Relaxed structures: Ta2TiSi2C5

The Si and Ti atoms of Ta2TiSi2C5 were arranged in different patterns on the sites that they share. All patterns used one cell of 20 atoms with 6 of these sites, and the atoms and the lattice relaxed.

Ta2TiSi2C5 (P3m1), P3m1 order with 20% unlike pairs, relaxed in r2SCAN (VASP):
{"group": "P3m1", "cell": {"a": 3.241, "c": 13.636}, "sites": [["C", "1a", 0, 0, 0.2521], ["C", "1a", 0, 0, 0.8354], ["C", "1b", "1/3", "2/3", 0.0402], ["C", "1b", "1/3", "2/3", 0.4717], ["C", "1c", "2/3", "1/3", 0.6542], ["Si", "1b", "1/3", "2/3", 0.6121], ["Si", "1c", "2/3", "1/3", 0.7959], ["Ta", "1a", 0, 0, 0.4052], ["Ta", "1b", "1/3", "2/3", 0.1934], ["Ti", "1a", 0, 0, 0.9898]]}

Ta2TiSi2C5 (P3m1), P3m1 order with 20% unlike pairs, relaxed in PBEsol (VASP):
{"group": "P3m1", "cell": {"a": 3.225, "c": 13.598}, "sites": [["C", "1a", 0, 0, 0.2519], ["C", "1a", 0, 0, 0.836], ["C", "1b", "1/3", "2/3", 0.6546], ["C", "1c", "2/3", "1/3", 0.0397], ["C", "1c", "2/3", "1/3", 0.4718], ["Si", "1b", "1/3", "2/3", 0.7969], ["Si", "1c", "2/3", "1/3", 0.6127], ["Ta", "1a", 0, 0, 0.4044], ["Ta", "1c", "2/3", "1/3", 0.1922], ["Ti", "1a", 0, 0, 0.9898]]}

Ta2TiSi2C5 (P3m1), P3m1 order with 40% unlike pairs, relaxed in r2SCAN (VASP):
{"group": "P3m1", "cell": {"a": 3.23, "c": 13.758}, "sites": [["C", "1a", 0, 0, 0.6474], ["C", "1b", "1/3", "2/3", 0.0351], ["C", "1b", "1/3", "2/3", 0.4676], ["C", "1c", "2/3", "1/3", 0.2501], ["C", "1c", "2/3", "1/3", 0.8546], ["Si", "1b", "1/3", "2/3", 0.6083], ["Si", "1c", "2/3", "1/3", 0.9925], ["Ta", "1b", "1/3", "2/3", 0.1921], ["Ta", "1c", "2/3", "1/3", 0.4019], ["Ti", "1a", 0, 0, 0.8004]]}

Ta2TiSi2C5 (P3m1), P3m1 order with 40% unlike pairs, relaxed in PBEsol (VASP):
{"group": "P3m1", "cell": {"a": 3.216, "c": 13.719}, "sites": [["C", "1a", 0, 0, 0.6478], ["C", "1b", "1/3", "2/3", 0.0354], ["C", "1b", "1/3", "2/3", 0.4676], ["C", "1c", "2/3", "1/3", 0.2497], ["C", "1c", "2/3", "1/3", 0.8543], ["Si", "1b", "1/3", "2/3", 0.6091], ["Si", "1c", "2/3", "1/3", 0.9928], ["Ta", "1b", "1/3", "2/3", 0.1917], ["Ta", "1c", "2/3", "1/3", 0.4014], ["Ti", "1a", 0, 0, 0.8002]]}

Ta2TiSi2C5 (P3m1), P3m1 order with 30% unlike pairs, relaxed in PBEsol (VASP):
{"group": "P3m1", "cell": {"a": 3.221, "c": 27.314}, "sites": [["C", "1a", 0, 0, 0.1732], ["C", "1a", 0, 0, 0.6757], ["C", "1b", "1/3", "2/3", 0.2642], ["C", "1b", "1/3", "2/3", 0.4812], ["C", "1b", "1/3", "2/3", 0.7662], ["C", "1b", "1/3", "2/3", 0.9812], ["C", "1c", "2/3", "1/3", 0.0828], ["C", "1c", "2/3", "1/3", 0.3737], ["C", "1c", "2/3", "1/3", 0.5721], ["C", "1c", "2/3", "1/3", 0.8756], ["Si", "1a", 0, 0, 0.1022], ["Si", "1b", "1/3", "2/3", 0.194], ["Si", "1b", "1/3", "2/3", 0.6949], ["Si", "1c", "2/3", "1/3", 0.5026], ["Ta", "1b", "1/3", "2/3", 0.4028], ["Ta", "1b", "1/3", "2/3", 0.9053], ["Ta", "1c", "2/3", "1/3", 0.2976], ["Ta", "1c", "2/3", "1/3", 0.7994], ["Ti", "1a", 0, 0, 0.5991], ["Ti", "1c", "2/3", "1/3", 0.0062]]}

Ta2TiSi2C5 (P3m1), P3m1 order with 10% unlike pairs, relaxed in r2SCAN (VASP):
{"group": "P3m1", "cell": {"a": 3.234, "c": 27.454}, "sites": [["C", "1a", 0, 0, 0.2613], ["C", "1a", 0, 0, 0.4775], ["C", "1a", 0, 0, 0.7746], ["C", "1a", 0, 0, 0.9892], ["C", "1b", "1/3", "2/3", 0.0798], ["C", "1b", "1/3", "2/3", 0.3704], ["C", "1b", "1/3", "2/3", 0.5679], ["C", "1b", "1/3", "2/3", 0.882], ["C", "1c", "2/3", "1/3", 0.1706], ["C", "1c", "2/3", "1/3", 0.6709], ["Si", "1a", 0, 0, 0.192], ["Si", "1b", "1/3", "2/3", 0.0099], ["Si", "1b", "1/3", "2/3", 0.4997], ["Si", "1c", "2/3", "1/3", 0.101], ["Ta", "1a", 0, 0, 0.3998], ["Ta", "1a", 0, 0, 0.9102], ["Ta", "1b", "1/3", "2/3", 0.2945], ["Ta", "1b", "1/3", "2/3", 0.8049], ["Ti", "1a", 0, 0, 0.6975], ["Ti", "1c", "2/3", "1/3", 0.5965]]}

Ta2TiSi2C5 (P3m1), P3m1 order with 10% unlike pairs, relaxed in PBEsol (VASP):
{"group": "P3m1", "cell": {"a": 3.22, "c": 27.365}, "sites": [["C", "1a", 0, 0, 0.2616], ["C", "1a", 0, 0, 0.4777], ["C", "1a", 0, 0, 0.774], ["C", "1a", 0, 0, 0.9886], ["C", "1b", "1/3", "2/3", 0.0794], ["C", "1b", "1/3", "2/3", 0.3709], ["C", "1b", "1/3", "2/3", 0.5685], ["C", "1b", "1/3", "2/3", 0.8815], ["C", "1c", "2/3", "1/3", 0.1705], ["C", "1c", "2/3", "1/3", 0.6712], ["Si", "1a", 0, 0, 0.1919], ["Si", "1b", "1/3", "2/3", 0.0093], ["Si", "1b", "1/3", "2/3", 0.4999], ["Si", "1c", "2/3", "1/3", 0.1006], ["Ta", "1a", 0, 0, 0.4003], ["Ta", "1a", 0, 0, 0.9099], ["Ta", "1b", "1/3", "2/3", 0.295], ["Ta", "1b", "1/3", "2/3", 0.8047], ["Ti", "1a", 0, 0, 0.6974], ["Ti", "1c", "2/3", "1/3", 0.5972]]}
